Relaxed structures: La5Bi4Sb

In La5Bi4Sb, a fraction x of the La atoms was replaced by Y. Every composition used one cell of 10 atoms with 5 of these sites, and the atoms and the lattice relaxed.

La3Y2Bi4Sb (Imm2), relaxed in PBEsol (VASP):
{"group": "Imm2", "cell": {"a": 4.536, "b": 6.42, "c": 22.619}, "sites": [["Bi", "2b", 0, 0.5, 0.199], ["Bi", "2b", 0, 0.5, 0.3944], ["Bi", "2b", 0, 0.5, 0.5993], ["Bi", "2b", 0, 0.5, 0.8017], ["La", "2a", 0, 0, 0.2005], ["La", "2a", 0, 0, 0.4041], ["La", "2a", 0, 0, 0.9982], ["Sb", "2b", 0, 0.5, 0.0055], ["Y", "2a", 0, 0, 0.6001], ["Y", "2a", 0, 0, 0.7973]]}

La2Y3Bi4Sb (Imm2), relaxed in PBEsol (VASP):
{"group": "Imm2", "cell": {"a": 4.487, "b": 6.357, "c": 22.4}, "sites": [["Bi", "2b", 0, 0.5, 0.1932], ["Bi", "2b", 0, 0.5, 0.3999], ["Bi", "2b", 0, 0.5, 0.6058], ["Bi", "2b", 0, 0.5, 0.8021], ["La", "2a", 0, 0, 0.0027], ["La", "2a", 0, 0, 0.7967], ["Sb", "2b", 0, 0.5, 0.9991], ["Y", "2a", 0, 0, 0.2028], ["Y", "2a", 0, 0, 0.4025], ["Y", "2a", 0, 0, 0.5953]]}

LaY4Bi4Sb (Immm), relaxed in PBEsol (VASP):
{"group": "Immm", "cell": {"a": 4.44, "b": 6.288, "c": 22.187}, "sites": [["Bi", "4j", 0, 0.5, 0.198], ["Bi", "4j", 0, 0.5, 0.3951], ["La", "2a", 0, 0, 0], ["Sb", "2d", 0, 0.5, 0], ["Y", "4i", 0, 0, 0.2033], ["Y", "4i", 0, 0, 0.402]]}

Y5Bi4Sb (Immm), relaxed in PBEsol (VASP):
{"group": "Immm", "cell": {"a": 4.392, "b": 6.212, "c": 21.979}, "sites": [["Bi", "4j", 0, 0.5, 0.1989], ["Bi", "4j", 0, 0.5, 0.3999], ["Sb", "2d", 0, 0.5, 0], ["Y", "2a", 0, 0, 0], ["Y", "4i", 0, 0, 0.2005], ["Y", "4i", 0, 0, 0.4024]]}
